Relaxed structures: MgCd2S2Se

In MgCd2S2Se, one Se atom in 5 was replaced by As, Sb or Bi. All runs used one cell of 30 atoms, in which the atoms and the lattice relaxed.

MgCd2S2Se (Imm2), relaxed in HSE06:
{"group": "Imm2", "cell": {"a": 4.174, "b": 4.185, "c": 17.643}, "sites": [["Cd", "2a", 0, 0, 0.3358], ["Cd", "2a", 0, 0, 0.6697], ["Mg", "2a", 0, 0, 0.9941], ["S", "2b", 0, 0.5, 0.4192], ["S", "2b", 0, 0.5, 0.7529], ["Se", "2b", 0, 0.5, 0.0783]]}

MgCd2S2Se (Imm2), relaxed in PBEsol:
{"group": "Imm2", "cell": {"a": 4.148, "b": 4.153, "c": 17.475}, "sites": [["Cd", "2a", 0, 0, 0.3354], ["Cd", "2a", 0, 0, 0.6703], ["Mg", "2a", 0, 0, 0.994], ["S", "2b", 0, 0.5, 0.4182], ["S", "2b", 0, 0.5, 0.753], ["Se", "2b", 0, 0.5, 0.0792]]}

As substituting for Se in MgCd2S2Se (Imm2), 1 in 5, spin-polarized, relaxed in HSE06:
30
Lattice="-8.1929 4.1924 0 -4.1101 -8.4122 0 6.1515 2.1099 8.9547" pbc="T T T"
As -4.096 2.096 1.25
Se -4.244 -6.318 1.426
Se -4.074 -2.159 1.4
Se -8.229 -2.061 1.4
Se -8.059 2.099 1.426
Cd -2.118 -6.298 3.028
Cd -6.151 -2.11 3.036
Cd -1.992 -2.114 3.028
Cd -5.985 2.077 3.134
Cd -2.208 2.116 3.134
S -6.152 -4.186 4.539
S -2.055 -4.206 4.508
S -6.151 -0.034 4.539
S -2.066 -0.027 4.512
S 2.066 0.027 4.512
Cd -4.089 -4.192 6.041
Cd -0.022 -4.22 6.041
Cd -4.102 -0.012 6.039
Cd 0 0 5.989
Cd -4.091 4.205 6.039
S -4.115 -2.09 7.503
S 0.012 -2.086 7.457
S -4.096 2.096 7.503
S -0.012 2.086 7.457
S 4.115 2.09 7.503
Mg -2.036 -2.027 8.832
Mg 2.036 2.027 8.832
Mg -6.151 -2.11 8.885
Mg 2.032 -2.128 8.858
Mg -2.032 2.128 8.858

As substituting for Se in MgCd2S2Se (Imm2), 1 in 5, spin-polarized, relaxed in PBEsol:
30
Lattice="-8.1176 4.1544 0 -4.0785 -8.3479 0 6.098 2.0967 8.8828" pbc="T T T"
As -4.059 2.077 1.255
Se -4.209 -6.272 1.433
Se -4.037 -2.153 1.409
Se -8.159 -2.04 1.409
Se -7.987 2.079 1.433
Cd -2.105 -6.252 3.024
Cd -6.098 -2.097 3.032
Cd -1.973 -2.096 3.024
Cd -5.902 2.05 3.098
Cd -2.215 2.105 3.098
S -6.094 -4.16 4.503
S -2.039 -4.174 4.474
S -6.102 -0.034 4.503
S -2.045 -0.019 4.468
S 2.045 0.019 4.468
Cd 0 0 5.931
Cd -4.053 -4.16 5.992
Cd -0.025 -4.188 5.992
Cd -4.063 -0.015 5.977
Cd -4.055 4.17 5.977
S -4.075 -2.074 7.428
S 0.009 -2.068 7.379
S -4.059 2.077 7.418
S -0.009 2.068 7.379
S 4.075 2.074 7.428
Mg -6.098 -2.097 8.811
Mg 2.015 -2.116 8.781
Mg -2.016 -2.011 8.772
Mg 2.016 2.011 8.772
Mg -2.015 2.116 8.781

As substituting for Se in MgCd2S2Se (Imm2), 1 in 5, spin-polarized, relaxed in r2SCAN:
30
Lattice="-8.1741 4.1855 0 -4.1048 -8.4063 0 6.1394 2.1104 8.9409" pbc="T T T"
As -4.087 2.093 1.246
Se -4.238 -6.314 1.423
Se -4.066 -2.162 1.398
Se -8.213 -2.059 1.398
Se -8.041 2.093 1.423
Cd -2.118 -6.294 3.028
Cd -6.139 -2.11 3.038
Cd -1.986 -2.112 3.028
Cd -5.952 2.067 3.117
Cd -2.222 2.119 3.117
S -6.137 -4.186 4.533
S -2.052 -4.203 4.502
S -6.142 -0.035 4.533
S -2.061 -0.023 4.498
S 2.061 0.023 4.498
Cd -4.08 -4.188 6.038
Cd -0.025 -4.218 6.038
Cd -4.092 -0.013 6.027
Cd 0 0 5.975
Cd -4.083 4.199 6.027
S 0.01 -2.082 7.445
S -0.01 2.082 7.445
S -4.105 -2.087 7.495
S -4.087 2.093 7.49
S 4.105 2.087 7.495
Mg 2.028 -2.127 8.844
Mg -2.03 -2.025 8.825
Mg 2.03 2.025 8.825
Mg -2.028 2.127 8.844
Mg -6.139 -2.11 8.873

Sb substituting for Se in MgCd2S2Se (Imm2), 1 in 5, spin-polarized, relaxed in HSE06:
30
Lattice="-8.2299 4.2145 0 -4.1312 -8.4618 0 6.1806 2.1236 8.9886" pbc="T T T"
Sb -4.115 2.107 1.251
Se -4.235 -6.37 1.436
Se -4.107 -2.227 1.406
Se -8.254 -2.021 1.406
Se -8.126 2.123 1.436
Cd -2.108 -6.328 3.035
Cd -6.181 -2.124 3.048
Cd -2.023 -2.134 3.035
Cd -6.107 2.083 3.228
Cd -2.123 2.132 3.228
S -2.066 -4.231 4.529
S -2.076 -0.053 4.542
S 2.076 0.053 4.542
S -6.149 -4.19 4.58
S -6.212 -0.057 4.58
Cd -4.138 0.003 6.043
Cd 0 0 5.998
Cd -4.092 4.212 6.043
Cd -0.047 -4.265 6.087
Cd -4.084 -4.197 6.087
S -4.144 -2.072 7.52
S 0.037 -2.091 7.46
S -4.115 2.107 7.521
S -0.037 2.091 7.46
S 4.144 2.072 7.52
Mg -2.033 -1.912 8.792
Mg 2.033 1.912 8.792
Mg 2.047 -2.173 8.886
Mg -6.181 -2.124 8.921
Mg -2.047 2.173 8.886

Sb substituting for Se in MgCd2S2Se (Imm2), 1 in 5, spin-polarized, relaxed in PBEsol:
30
Lattice="-8.155 4.1714 0 -4.105 -8.3974 0 6.13 2.113 8.9145" pbc="T T T"
Sb -4.077 2.086 1.244
Se -4.213 -6.325 1.446
Se -4.072 -2.224 1.416
Se -8.188 -2.002 1.416
Se -8.047 2.099 1.446
Cd -2.103 -6.28 3.025
Cd -6.13 -2.113 3.041
Cd -2.002 -2.118 3.025
Cd -6.024 2.047 3.201
Cd -2.131 2.125 3.201
S -6.096 -4.159 4.548
S -2.053 -4.199 4.492
S -6.164 -0.067 4.548
S -2.061 -0.049 4.495
S 2.061 0.049 4.495
Cd 0 0 5.93
Cd -4.049 -4.164 6.037
Cd -0.056 -4.233 6.037
Cd -4.1 -0.003 5.984
Cd -4.055 4.174 5.984
S -4.105 -2.059 7.448
S 0.038 -2.073 7.375
S -4.077 2.086 7.437
S -0.038 2.073 7.375
S 4.105 2.059 7.448
Mg -2.007 -1.884 8.72
Mg 2.007 1.884 8.72
Mg 2.03 -2.163 8.81
Mg -6.13 -2.113 8.848
Mg -2.03 2.163 8.81

Sb substituting for Se in MgCd2S2Se (Imm2), 1 in 5, spin-polarized, relaxed in r2SCAN:
30
Lattice="-8.2137 4.2069 0 -4.131 -8.4619 0 6.1724 2.1275 8.9721" pbc="T T T"
Sb -4.107 2.103 1.251
Se -4.233 -6.372 1.433
Se -4.102 -2.237 1.402
Se -8.243 -2.019 1.402
Se -8.112 2.117 1.433
Cd -2.11 -6.326 3.033
Cd -6.172 -2.128 3.047
Cd -2.021 -2.136 3.033
Cd -6.084 2.066 3.217
Cd -2.13 2.141 3.217
S -2.066 -4.231 4.521
S -2.074 -0.051 4.525
S 2.074 0.051 4.525
S -6.136 -4.19 4.576
S -6.209 -0.065 4.576
Cd -4.13 0.001 6.028
Cd 0 0 5.978
Cd -4.084 4.206 6.028
Cd -0.056 -4.267 6.085
Cd -4.075 -4.195 6.085
S 0.036 -2.087 7.443
S -0.036 2.087 7.443
S -4.135 -2.069 7.511
S -4.107 2.103 7.504
S 4.135 2.069 7.511
Mg -2.025 -1.906 8.78
Mg 2.025 1.906 8.78
Mg 2.044 -2.175 8.869
Mg -6.172 -2.128 8.907
Mg -2.044 2.175 8.869

Bi substituting for Se in MgCd2S2Se (Imm2), 1 in 5, spin-polarized, relaxed in HSE06:
30
Lattice="-8.2377 4.2247 0 -4.1349 -8.4814 0 6.1863 2.1283 8.995" pbc="T T T"
Bi -4.119 2.112 1.2
Se -4.238 -6.39 1.443
Se -4.114 -2.254 1.414
Se -8.259 -2.002 1.414
Se -8.135 2.133 1.443
Cd -2.111 -6.34 3.038
Cd -2.024 -2.142 3.038
Cd -6.186 -2.128 3.058
Cd -6.12 2.089 3.253
Cd -2.118 2.136 3.253
S -2.067 -4.241 4.535
S -2.081 -0.061 4.549
S 2.081 0.061 4.549
S -6.146 -4.196 4.591
S -6.227 -0.061 4.591
Cd -4.148 0.007 6.045
Cd 0 0 5.993
Cd -4.09 4.218 6.045
Cd -0.055 -4.28 6.099
Cd -4.08 -4.202 6.099
S -4.15 -2.068 7.525
S 0.044 -2.091 7.459
S -4.119 2.112 7.526
S -0.044 2.091 7.459
S 4.15 2.068 7.525
Mg -2.03 -1.853 8.772
Mg 2.03 1.853 8.772
Mg 2.051 -2.192 8.895
Mg -6.186 -2.128 8.934
Mg -2.051 2.192 8.895

Bi substituting for Se in MgCd2S2Se (Imm2), 1 in 5, spin-polarized, relaxed in PBEsol:
30
Lattice="-8.1582 4.1839 0 -4.1046 -8.4182 0 6.1314 2.1172 8.9246" pbc="T T T"
Bi -4.079 2.092 1.174
Se -4.075 -2.257 1.427
Se -8.188 -1.978 1.427
Se -4.222 -6.347 1.456
Se -8.041 2.112 1.456
Cd -2.108 -6.291 3.028
Cd -1.997 -2.127 3.028
Cd -6.131 -2.117 3.054
Cd -6.021 2.056 3.231
Cd -2.137 2.128 3.231
S -2.052 -4.209 4.499
S -2.068 -0.059 4.503
S 2.068 0.059 4.503
S -6.089 -4.165 4.561
S -6.174 -0.069 4.561
Cd 0 0 5.923
Cd -4.108 0.002 5.992
Cd -4.05 4.182 5.992
Cd -4.041 -4.169 6.053
Cd -0.063 -4.249 6.053
S 0.047 -2.072 7.374
S -4.079 2.092 7.447
S -0.047 2.072 7.374
S -4.11 -2.055 7.457
S 4.11 2.055 7.457
Mg -2.001 -1.812 8.701
Mg 2.001 1.812 8.701
Mg 2.031 -2.186 8.824
Mg -2.031 2.186 8.824
Mg -6.131 -2.117 8.869

Bi substituting for Se in MgCd2S2Se (Imm2), 1 in 5, spin-polarized, relaxed in r2SCAN:
30
Lattice="-8.2219 4.2196 0 -4.1323 -8.4816 0 6.1771 2.131 8.9782" pbc="T T T"
Bi -4.111 2.11 1.196
Se -4.237 -6.392 1.439
Se -4.108 -2.264 1.41
Se -8.246 -1.998 1.41
Se -8.117 2.13 1.439
Cd -2.113 -6.337 3.034
Cd -2.019 -2.144 3.034
Cd -6.177 -2.131 3.057
Cd -6.094 2.076 3.245
Cd -2.128 2.144 3.245
S -2.066 -4.241 4.527
S -2.08 -0.062 4.532
S 2.08 0.062 4.532
S -6.131 -4.194 4.587
S -6.223 -0.068 4.587
Cd -4.141 0.007 6.03
Cd 0 0 5.972
Cd -4.081 4.213 6.03
Cd -0.062 -4.282 6.098
Cd -4.07 -4.199 6.098
S 0.044 -2.088 7.441
S -0.044 2.088 7.441
S -4.141 -2.064 7.516
S -4.111 2.11 7.509
S 4.141 2.064 7.516
Mg -2.022 -1.845 8.759
Mg 2.022 1.845 8.759
Mg 2.048 -2.196 8.877
Mg -6.177 -2.131 8.92
Mg -2.048 2.196 8.877
